Crystal record: La4Ir8Si7Ge (I-42m)

This crystal was derived from LaIr2Ge2 (P4/nmm) by replacing 87.5% of the Ge by Si in an ordered pattern.

How was it computed?
We optimised the atoms and lattice with plane-wave r2SCAN in VASP, keeping the symmetry. For comparison we relaxed it with PBEsol (VASP) and the machine-learned potential PET-MAD-S 1.6.

Computing times, on virtual CPUs of a shared Intel Xeon server
Method | k-points | One run
r2SCAN (VASP) | 5×5×5 | 5.8 min on 8 CPUs
PBEsol (VASP) | 5×5×5 | 4.6 min on 4 CPUs
PET-MAD-S 1.6 | n/a | under 1 s on 1 CPU
One run is the wall time to compute the 20-atom cell from scratch, at fixed geometry with those k-points, plus any analysis of its bands, orbitals and charges, which differs between methods.

The density of states is a broadened average over interpolated bands, and can be 20% or more from the value at the Fermi level itself. The k-mesh alone can make changes of about 3% in the density of states, so its trend here is hardly resolved.

Where are the atoms?
The crystal is tetragonal (I-42m). Its primitive cell in extended XYZ format, in Å:
20
Lattice="-4.2135 4.2135 0 -4.2135 -4.2135 0 4.2135 0 9.9985" pbc="T T T"
Ge 0 0 4.999
Si -4.214 0 4.999
Si -2.107 -2.107 4.999
Si -2.107 2.107 4.999
Si 2.115 0 8.733
Si -2.115 0 8.733
Si -4.214 -2.099 1.266
Si -4.214 2.099 1.266
La -6.321 0 2.554
La -2.106 0 2.554
La 0 2.106 7.445
La 0 -2.106 7.445
Ir 0 0 0.011
Ir 0 0 9.988
Ir -2.107 -2.107 0
Ir -2.107 2.107 0
Ir 2.15 0 6.276
Ir -2.15 0 6.276
Ir -4.214 -2.064 3.722
Ir -4.214 2.064 3.722

What is known of its stability?
At 0 K, PET-MAD-S 1.6 finds no imaginary vibration at the zone centre.

What does the calculation predict?
Property | Method and value
Formation energy (eV/atom) | r2SCAN gives −1.093, PBEsol gives −1.033, PET-MAD-S 1.6 gives −1.084
Volume per atom (Å³) | r2SCAN gives 17.75, PBEsol gives 17.42, PET-MAD-S 1.6 gives 17.74
Bulk modulus (GPa) | PET-MAD-S 1.6 gives 138
Density of states within 0.4 eV of E_F (states/eV per atom) | r2SCAN gives 0.50, PBEsol gives 0.54

It has no band gap in r2SCAN.